Computed properties of InAg6Al (P4/mmm)

InAg6Al was modelled from MgAg6Al (P4/mmm) by replacing Mg by In.

Method
We optimised the atoms and lattice with plane-wave r2SCAN in our DFT code, keeping the symmetry. For comparison we relaxed it with PBEsol (our DFT code) and the machine-learned potential PET-MAD-S 1.6.

Computing times, on virtual CPUs of a shared AMD EPYC server
Method | k-points | One run
r2SCAN (our DFT code) | 7×7×9 | 58 s on 1 CPU
PBEsol (our DFT code) | 7×7×9 | 34 s on 1 CPU
r2SCAN+D3(BJ) (VASP) | 7×7×9 | not given
rMS-RPBEl (VASP) | 7×7×9 | not given
HSE06 (our DFT code) | 6×6×7 | 65 s on 6 CPUs
PET-MAD-S 1.6 | n/a | under 1 s on 1 CPU
One run is the wall time to compute the 8-atom cell from scratch, at fixed geometry with those k-points, plus any analysis of its bands, orbitals and charges, which differs between methods.

The resistivity is only the part that phonons cause in a perfect, ordered crystal, by the Boltzmann equation with harmonic phonons and no thermal expansion. In tests, half of 74 compounds measured 1.1 to 2 times r2SCAN's value, or 1.2 to 2.1 times PBEsol's, in part from their defects. A quarter measured more, carbides often several times as much, and a few about a third less than was computed. The mean over directions is the inverse of the mean conductivity, and is near a polycrystal's value.

Structure
The crystal is tetragonal (P4/mmm). Its primitive cell in POSCAR format:
InAg6Al
1.0
5.9281 0 0
0 5.9281 0
0 0 3.9851
In Al Ag
1 1 6
Direct
0 0 0
0.5 0.5 0
0 0.5 0
0.5 0 0
0.2584 0.2584 0.5
0.7416 0.7416 0.5
0.7416 0.2584 0.5
0.2584 0.7416 0.5

Stability
At 0 K, r2SCAN finds no imaginary vibration in a supercell of 96 atoms.

Properties
Property | Method and value
Formation energy (eV/atom) | r2SCAN gives −0.029, PBEsol gives −0.071, PET-MAD-S 1.6 gives −0.017
Volume per atom (Å³) | r2SCAN gives 17.51, PBEsol gives 16.99, PET-MAD-S 1.6 gives 17.62
Resistivity from phonons at 300 K (mean over directions), in μΩ cm | r2SCAN gives 6.37, PBEsol gives 5.78
Bulk modulus (GPa) | PBEsol gives 112, PET-MAD-S 1.6 gives 80

It has no band gap in r2SCAN. It has none in HSE06 either.